SrRhNiGa2 (I-4m2)

The starting structure is a calculated one from the Alexandria database (agm005010670).

We optimised the atoms and lattice with plane-wave r2SCAN in our DFT code, keeping the symmetry. For comparison we relaxed it with the hybrid HSE06 (our DFT code).

Computing times, on virtual CPUs of a shared AMD EPYC server
Method | k-points | One run
r2SCAN (our DFT code) | 10×10×10 | 78 s on 1 CPU
rSCAN (GPAW) | 10×10×10 | not given
TM (VASP) | 10×10×10 | not given
HSE06 (our DFT code) | 8×8×8 | 59 s on 6 CPUs
One run is the wall time to compute the 5-atom cell from scratch, at fixed geometry with those k-points, plus any analysis of its bands, orbitals and charges, which differs between methods.

The properties listed below are for a state with no moment on Ni. The plasma energy is the unscreened one, from the bands' slopes on the Fermi surface, which was sampled on a fine grid of its own, and not on the k-mesh. It is not the plasmon's energy, which is shifted by transitions between bands. Among metals that have been measured, Drude fits to optical data mostly come within 10% of such values for simple and noble metals. They are up to about 40% lower for transition metals and their compounds, and lower still for strongly correlated ones. The mean over directions is a root mean square. The resistivity is only the part that phonons cause in a perfect, ordered crystal, by the Boltzmann equation with harmonic phonons and no thermal expansion. In tests, half of 74 compounds measured 1.1 to 2 times r2SCAN's value, or 1.2 to 2.1 times PBEsol's, in part from their defects. A quarter measured more, carbides often several times as much, and a few about a third less than was computed. The mean over directions is the inverse of the mean conductivity, and is near a polycrystal's value. HSE06 tends to make a metal's bands too wide and its moments too large, so a GGA is often nearer to measurement.

Property | Method and value
Formation energy (eV/atom) | r2SCAN gives −0.572, HSE06 gives −0.600
Volume per atom (Å³) | r2SCAN gives 18.65, HSE06 gives 18.82
Resistivity from phonons at 300 K (mean over directions), in μΩ cm | r2SCAN gives 17.3
Drude plasma energy (mean over directions), in eV | r2SCAN gives 4.17

It has no band gap in r2SCAN. It has none in HSE06 either.

At 0 K, r2SCAN finds no imaginary vibration in a supercell of 135 atoms.

The crystal is tetragonal (I-4m2). Its primitive cell in extended XYZ format, in Å:
5
Lattice="0 -4.1574 0 -4.1574 0 0 2.0787 -2.0787 -5.3941" pbc="T T T"
Ni 0 -2.079 -2.697
Ga -2.079 -2.079 -1.46
Ga 0 -4.157 -3.934
Sr 0 0 0
Rh -2.079 -4.157 -2.697